Relaxed structures: Ta2WNi

In Ta2WNi, every W atom was replaced by V, Nb or Mo. Each began in the structure of Ta2WNi, and the atoms and the lattice relaxed within its symmetry.

Ta2WNi (P4/mmm), relaxed in vdW-DF3-opt1 (Quantum ESPRESSO):
{"group": "P4/mmm", "cell": {"a": 3.207, "c": 6.0}, "sites": [["Ni", "1d", 0.5, 0.5, 0.5], ["Ta", "2g", 0, 0, 0.2567], ["W", "1c", 0.5, 0.5, 0]]}

Ta2VNi (P4/mmm), relaxed in PBEsol (our DFT code):
{"group": "P4/mmm", "cell": {"a": 3.134, "c": 5.958}, "sites": [["Ni", "1d", 0.5, 0.5, 0.5], ["Ta", "2g", 0, 0, 0.2509], ["V", "1c", 0.5, 0.5, 0]]}

Ta2VNi (P4/mmm), relaxed in vdW-DF3-opt1 (Quantum ESPRESSO):
{"group": "P4/mmm", "cell": {"a": 3.139, "c": 5.957}, "sites": [["Ni", "1d", 0.5, 0.5, 0.5], ["Ta", "2g", 0, 0, 0.2506], ["V", "1c", 0.5, 0.5, 0]]}

Ta2VNi (P4/mmm), relaxed in HSE06 (our DFT code):
{"group": "P4/mmm", "cell": {"a": 3.141, "c": 6.02}, "sites": [["Ni", "1d", 0.5, 0.5, 0.5], ["Ta", "2g", 0, 0, 0.2489], ["V", "1c", 0.5, 0.5, 0]]}

Ta2NbNi (P4/mmm), relaxed in PBEsol (our DFT code):
{"group": "P4/mmm", "cell": {"a": 3.239, "c": 6.033}, "sites": [["Nb", "1c", 0.5, 0.5, 0], ["Ni", "1d", 0.5, 0.5, 0.5], ["Ta", "2g", 0, 0, 0.2602]]}

Ta2NbNi (P4/mmm), relaxed in vdW-DF3-opt1 (Quantum ESPRESSO):
{"group": "P4/mmm", "cell": {"a": 3.245, "c": 6.03}, "sites": [["Nb", "1c", 0.5, 0.5, 0], ["Ni", "1d", 0.5, 0.5, 0.5], ["Ta", "2g", 0, 0, 0.2603]]}

Ta2NbNi (P4/mmm), relaxed in HSE06 (our DFT code):
{"group": "P4/mmm", "cell": {"a": 3.248, "c": 6.096}, "sites": [["Nb", "1c", 0.5, 0.5, 0], ["Ni", "1d", 0.5, 0.5, 0.5], ["Ta", "2g", 0, 0, 0.2594]]}

Ta2MoNi (P4/mmm), relaxed in PBEsol (our DFT code):
{"group": "P4/mmm", "cell": {"a": 3.194, "c": 5.977}, "sites": [["Mo", "1c", 0.5, 0.5, 0], ["Ni", "1d", 0.5, 0.5, 0.5], ["Ta", "2g", 0, 0, 0.255]]}

Ta2MoNi (P4/mmm), relaxed in vdW-DF3-opt1 (Quantum ESPRESSO):
{"group": "P4/mmm", "cell": {"a": 3.199, "c": 5.978}, "sites": [["Mo", "1c", 0.5, 0.5, 0], ["Ni", "1d", 0.5, 0.5, 0.5], ["Ta", "2g", 0, 0, 0.2553]]}

Ta2MoNi (P4/mmm), relaxed in HSE06 (our DFT code):
{"group": "P4/mmm", "cell": {"a": 3.208, "c": 5.998}, "sites": [["Mo", "1c", 0.5, 0.5, 0], ["Ni", "1d", 0.5, 0.5, 0.5], ["Ta", "2g", 0, 0, 0.2543]]}
